Cr2Au3TlPb10 (C2)

The starting structure is that of AuPb3 (C2), with the Pb on one of its sites replaced by Cr, and the Au on one of its sites replaced by Tl.

VASP relaxed the atoms and the lattice in PBE, with PBE PAW potentials (Cr_pv, Au, Tl_d, Pb_d), a 520 eV cutoff, Gaussian smearing of 0.1 eV and 3×3×5 k-points along the computed cell's own vectors. The spins are collinear and spin–orbit coupling is left out, so no moment has an orbital part. An atom's moment is the part within a sphere round it, so the atoms' moments needn't add up to the cell's. In a test, such moments on V to Ni lay typically 0.2 to 0.4 μB from measured ordered moments. In a test, a search of spin orders like the one below ended with antiparallel spins for three in four known antiferromagnets, and with parallel ones for seven in eight ferromagnets.

Computing times, on virtual CPUs of a shared Intel Xeon server
Method | k-points | Work | Runs | Total CPU time
PBE (VASP) | 3×3×5 | 1 cell of 16 atoms, relaxed | 13 | 14 h
A total includes any relaxation, mostly from another method's geometry, and further runs for band edges, spin states, other properties or references, whose cells and meshes can differ.

A machine-learned potential finds that the relaxed structure, once disturbed, distorts and gains about 16 meV per atom or more. The PBE formation energy is against the pure elements, each relaxed by the same method, and has no fitted corrections. In a test on known compounds, such values lay typically 0.05 eV per atom from measured enthalpies, and over 0.18 in one case of ten.

The crystal is monoclinic (C2). Its 16-atom cell in JSON:
{"lattice_angstrom": [[6.6979, -6.6661, -0.1867], [6.6979, 6.6661, -0.1866], [-2.8406, 0.0, 5.0063]], "species": ["Cr", "Cr", "Au", "Au", "Au", "Tl", "Pb", "Pb", "Pb", "Pb", "Pb", "Pb", "Pb", "Pb", "Pb", "Pb"], "fractional": [[0.0604, 0.8034, 0.7399], [0.1966, 0.9396, 0.2601], [0.7622, 0.745, 0.3435], [0.2787, 0.7213, 0.5], [0.255, 0.2378, 0.6565], [0.7182, 0.2818, 0.5], [0.6226, 0.6655, 0.6822], [0.3471, 0.6529, 0.0], [0.5987, 0.4013, 0.0], [0.3345, 0.3774, 0.3178], [0.865, 0.9769, 0.1586], [0.0231, 0.135, 0.8414], [0.5727, 0.9916, 0.567], [0.9783, 0.6215, 0.0425], [0.0084, 0.4273, 0.433], [0.3785, 0.0217, 0.9575]]}

Spin moments in μB, in the same order of atoms:
PBE: 3.61 −3.61 0.02 0.00 −0.02 0.00 0.00 0.00 0.00 0.00 0.00 0.00 0.01 0.00 −0.01 0.00

Property | Method and value
Net spin moment of the 16-atom cell | PBE gives 0.00 μB
Formation energy | PBE gives 0.137 eV/atom
Volume | PBE gives 27.50 Å³ per atom

In PBE the state given has antiparallel spins that cancel, and no gap or one of under 0.1 eV. Its spins started with sizes of 3 μB on Cr. The crystal was first relaxed from a start with parallel spins, and one other pattern of signs was then tried at that geometry. That lay 46 meV per atom of Cr below the first state, so it was relaxed in its turn and is the one given. The first had parallel spins, with a net moment of 8.45 μB for this cell. An order that wasn't tried may lie lower. The relaxation kept the symmetry of the atoms and their starting spins. Any distortions of under 0.02 Å were then averaged out.

As the formation energy is positive, the crystal is unstable against its elements in this method.